Relaxed structures: SnCu

Films of SnCu with (10-10) faces were cut to different thicknesses. Each has the bulk's composition, and bare surfaces. The in-plane lattice was held at the bulk's, and all atoms relaxed.

The (10-10) surface of SnCu (P63/mmc), 3.6 Å film, relaxed in PBE (GPAW):
4
Lattice="4.1952 0 0 0 5.0711 0 0 0 15.4252" pbc="T T F"
Sn 0 1.268 6.798
Cu 2.098 0 7.713
Cu 2.098 2.536 7.713
Sn 0 3.803 8.627

The (10-10) surface of SnCu (P63/mmc), 7.3 Å film, relaxed in PBE (GPAW):
8
Lattice="4.1952 0 0 0 5.0711 0 0 0 19.063" pbc="T T F"
Sn 0 1.268 6.783
Cu 2.098 0.01 7.778
Cu 2.098 2.526 7.778
Sn 0 3.803 8.784
Sn 2.098 1.268 10.279
Cu 0 2.545 11.285
Cu 0 5.061 11.285
Sn 2.098 3.803 12.28

The (10-10) surface of SnCu (P63/mmc), 10.9 Å film, relaxed in PBE (GPAW):
12
Lattice="4.1952 0 0 0 5.0711 0 0 0 22.7009" pbc="T T F"
Sn 0 1.268 6.721
Cu 2.098 0.006 7.79
Cu 2.098 2.529 7.79
Sn 0 3.803 8.847
Sn 2.098 1.268 10.202
Cu 0 0 11.35
Cu 0 2.536 11.35
Sn 2.098 3.803 12.499
Sn 0 1.268 13.854
Cu 2.098 2.542 14.911
Cu 2.098 5.065 14.911
Sn 0 3.803 15.98

The (10-10) surface of SnCu (P63/mmc), 14.6 Å film, relaxed in PBE (GPAW):
16
Lattice="4.1952 0 0 0 5.0711 0 0 0 26.3387" pbc="T T F"
Sn 0 1.268 6.724
Cu 2.098 0.003 7.8
Cu 2.098 2.533 7.8
Sn 0 3.803 8.854
Sn 2.098 1.268 10.204
Cu 0 2.551 11.352
Cu 0 5.056 11.352
Sn 2.098 3.803 12.575
Sn 0 1.268 13.764
Cu 2.098 0.015 14.986
Cu 2.098 2.52 14.986
Sn 0 3.803 16.135
Sn 2.098 1.268 17.485
Cu 0 2.538 18.538
Cu 0 5.068 18.538
Sn 2.098 3.803 19.615
